Relaxed structures: Ti8C5

One point defect at a time was put into Ti8C5: C vacancy (site 1 of 3); C vacancy (site 3 of 3); Ti vacancy (3-fold site). The perfect cell has 26 atoms. Its lattice was held, and the atoms relaxed.

A neutral C vacancy (site 1 of 3) in Ti8C5 (R-3m), 26-atom cell, relaxed in PBEsol:
{"group": "C2/m", "cell": {"a": 10.522, "b": 6.075, "c": 10.427, "beta": 109.66}, "sites": [["C", "2b", 0, 0.5, 0], ["C", "2c", 0, 0, 0.5], ["C", "2d", 0, 0.5, 0.5], ["C", "4e", 0.25, 0.25, 0], ["C", "4f", 0.25, 0.25, 0.5], ["C", "4i", 0.246, 0, 0.2483], ["Ti", "4i", 0.1278, 0.5, 0.3833], ["Ti", "4i", 0.1307, 0, 0.3806], ["Ti", "4i", 0.1312, 0.5, 0.8812], ["Ti", "4i", 0.1314, 0, 0.8799], ["Ti", "8j", 0.1255, 0.2573, 0.6186], ["Ti", "8j", 0.1284, 0.2506, 0.121]]}

A neutral C vacancy (site 3 of 3) in Ti8C5 (R-3m), 26-atom cell, relaxed in PBEsol:
{"group": "R-3m", "cell": {"a": 6.075, "c": 29.457}, "sites": [["C", "3b", 0, 0, 0.5], ["C", "6c", 0, 0, 0.2494], ["C", "18h", 0.0014, 0.5007, 0.7486], ["Ti", "6c", 0, 0, 0.1207], ["Ti", "6c", 0, 0, 0.3763], ["Ti", "18h", 0.004, 0.502, 0.3774], ["Ti", "18h", 0.0111, 0.5056, 0.1225]]}

A neutral Ti vacancy (3-fold site) in Ti8C5 (R-3m), 26-atom cell, relaxed in PBEsol:
{"group": "R3m", "cell": {"a": 6.075, "c": 29.457}, "sites": [["C", "3a", 0, 0, 0.0009], ["C", "3a", 0, 0, 0.2489], ["C", "3a", 0, 0, 0.499], ["C", "3a", 0, 0, 0.7499], ["C", "9b", 0.0022, 0.5011, 0.2505], ["C", "9b", 0.172, 0.3441, 0.0821], ["Ti", "3a", 0, 0, 0.3753], ["Ti", "3a", 0, 0, 0.6234], ["Ti", "3a", 0, 0, 0.8787], ["Ti", "9b", 0.0074, 0.5037, 0.6231], ["Ti", "9b", 0.0106, 0.5053, 0.122], ["Ti", "9b", 0.1717, 0.3435, 0.2109], ["Ti", "9b", 0.1742, 0.3483, 0.712]]}
